Monoclinic Na7Cr5O12 from first principles

The starting structure is that of Li7Ti5O12 (C2/m), with Ti replaced by Cr, and Li replaced by Na.

VASP relaxed the atoms and the lattice in PBE+U, with PBE PAW potentials (O, Na_pv, Cr_pv), a 520 eV cutoff, Gaussian smearing of 0.05 eV, U = 3.7 eV on Cr d and 5×5×2 k-points along the computed cell's own vectors. r2SCAN was run once at that geometry, with no U, from the same starting spins. Its potential for Cr has the 3p shell in the core. The spins are collinear and spin–orbit coupling is left out, so no moment has an orbital part. An atom's moment is the part within a sphere round it, so the atoms' moments needn't add up to the cell's. In a test, such moments on V to Ni lay typically 0.2 to 0.4 μB from measured ordered moments. In a test, a search of spin orders like the one below ended with antiparallel spins for three in four known antiferromagnets, and with parallel ones for seven in eight ferromagnets.

Computing times, on virtual CPUs of a shared Intel Xeon server
Method | k-points | Work | Runs | Total CPU time
PBE+U (VASP) | 5×5×2 | 1 cell of 24 atoms, relaxed | 5 | 2.5 h
r2SCAN (VASP) | 5×5×2 | 1 cell of 24 atoms, fixed geometry | 1 | 72 min
A total includes any relaxation, mostly from another method's geometry, and further runs for band edges, spin states, other properties or references, whose cells and meshes can differ.

The PBE+U formation energy is against the pure elements, each relaxed by the same method but with no U on Cr. It includes the fitted corrections of Wang et al. (2021) that the Materials Project uses: −0.687 eV for each O and −1.999 eV for each Cr. In a test on known compounds, such values lay typically 0.05 eV per atom from measured enthalpies, and over 0.18 in one case of ten. It doesn't show whether the crystal is stable against other compounds.

The crystal is monoclinic, C2/m (No. 12), with a = 5.310 Å, b = 9.133 Å, c = 10.923 Å, β = 98.9°. These and the sites are of the conventional cell, and the computed one has 24 atoms.

Element | Site | Position | Spin moment in PBE+U (μB) | Spin moment in r2SCAN (μB)
O | 4i | 0.5872, 0, 0.3999 | −0.04 | −0.05
O | 8j | 0.1452, 0.1929, 0.3987 | −0.08 | −0.08
O | 8j | 0.3637, 0.1665, 0.0975 | −0.04 | 0.00
O | 4i | 0.8649, 0, 0.0986 | −0.04 | −0.01
Na | 4i | 0.2414, 0, 0.2498 | 0.00 | 0.00
Na | 8j | 0.2491, 0.3380, 0.2479 | 0.00 | 0.00
Na | 2c | 0, 0, 1/2 | 0.00 | 0.00
Cr | 4h | 0, 0.3283, 1/2 | 2.19 | 2.20
Cr | 2b | 0, 1/2, 0 | 2.98 | 2.92
Cr | 4g | 0, 0.1671, 0 | 2.98 | 2.92

Net spin moment of the 24-atom cell: PBE+U gives 13.00 μB, r2SCAN gives 13.00 μB
Formation energy: PBE+U gives −2.125 eV/atom
Volume: PBE+U gives 10.90 Å³ per atom

In PBE+U the state given has parallel spins, and a gap at the computed k-points. Its spins started with sizes of 4 μB on Cr. The crystal was first relaxed from a start with parallel spins, and two other patterns of signs were then tried at that geometry. The first state is the one given. The nearest other had antiparallel spins that don't cancel, with a net moment of 3.00 μB for this cell, and lay 7 meV per atom of Cr above it. So small a difference leaves the true order open. The relaxation kept the symmetry of the atoms and their starting spins. Any distortions of under 0.02 Å were then averaged out.